Relaxed structures: NbSn2S6

In NbSn2S6, one S atom in 24 (site 1 of 3) was replaced by Cl or Se. All runs used one cell of 36 atoms, in which the atoms and the lattice relaxed.

Cl substituting for S (site 1 of 3) in NbSn2S6 (P-3m1), 1 in 24, relaxed in rVV10:
{"group": "P3m1", "cell": {"a": 7.287, "c": 17.62}, "sites": [["Cl", "1a", 0, 0, 0.7631], ["Nb", "1c", "2/3", "1/3", 0.0011], ["Nb", "3d", 0.167, 0.334, 0.0011], ["S", "1a", 0, 0, 0.0828], ["S", "1a", 0, 0, 0.4157], ["S", "1b", "1/3", "2/3", 0.2428], ["S", "1b", "1/3", "2/3", 0.5769], ["S", "1b", "1/3", "2/3", 0.9189], ["S", "3d", 0.0003, 0.5002, 0.0831], ["S", "3d", 0.0037, 0.5018, 0.7577], ["S", "3d", 0.3319, 0.1659, 0.5847], ["S", "3d", 0.3329, 0.1664, 0.2425], ["S", "3d", 0.3342, 0.1671, 0.919], ["S", "3d", 0.5006, 0.0012, 0.4156], ["Sn", "1c", "2/3", "1/3", 0.3282], ["Sn", "1c", "2/3", "1/3", 0.6737], ["Sn", "3d", 0.1666, 0.3331, 0.329], ["Sn", "3d", 0.1726, 0.3453, 0.6662]]}

Se substituting for S (site 1 of 3) in NbSn2S6 (P-3m1), 1 in 24, relaxed in rVV10:
{"group": "P3m1", "cell": {"a": 7.285, "c": 17.634}, "sites": [["Nb", "1c", "2/3", "1/3", 0.0012], ["Nb", "3d", 0.1671, 0.3342, 0.0014], ["S", "1a", 0, 0, 0.0832], ["S", "1a", 0, 0, 0.4158], ["S", "1b", "1/3", "2/3", 0.2431], ["S", "1b", "1/3", "2/3", 0.5818], ["S", "1b", "1/3", "2/3", 0.919], ["S", "3d", 0, 0.5, 0.0834], ["S", "3d", 0.0009, 0.5004, 0.7549], ["S", "3d", 0.3333, 0.1667, 0.2431], ["S", "3d", 0.3336, 0.1668, 0.9194], ["S", "3d", 0.3339, 0.1669, 0.5821], ["S", "3d", 0.5, 0, 0.4158], ["Se", "1a", 0, 0, 0.7641], ["Sn", "1c", "2/3", "1/3", 0.3295], ["Sn", "1c", "2/3", "1/3", 0.6691], ["Sn", "3d", 0.1667, 0.3333, 0.3295], ["Sn", "3d", 0.1673, 0.3346, 0.6682]]}
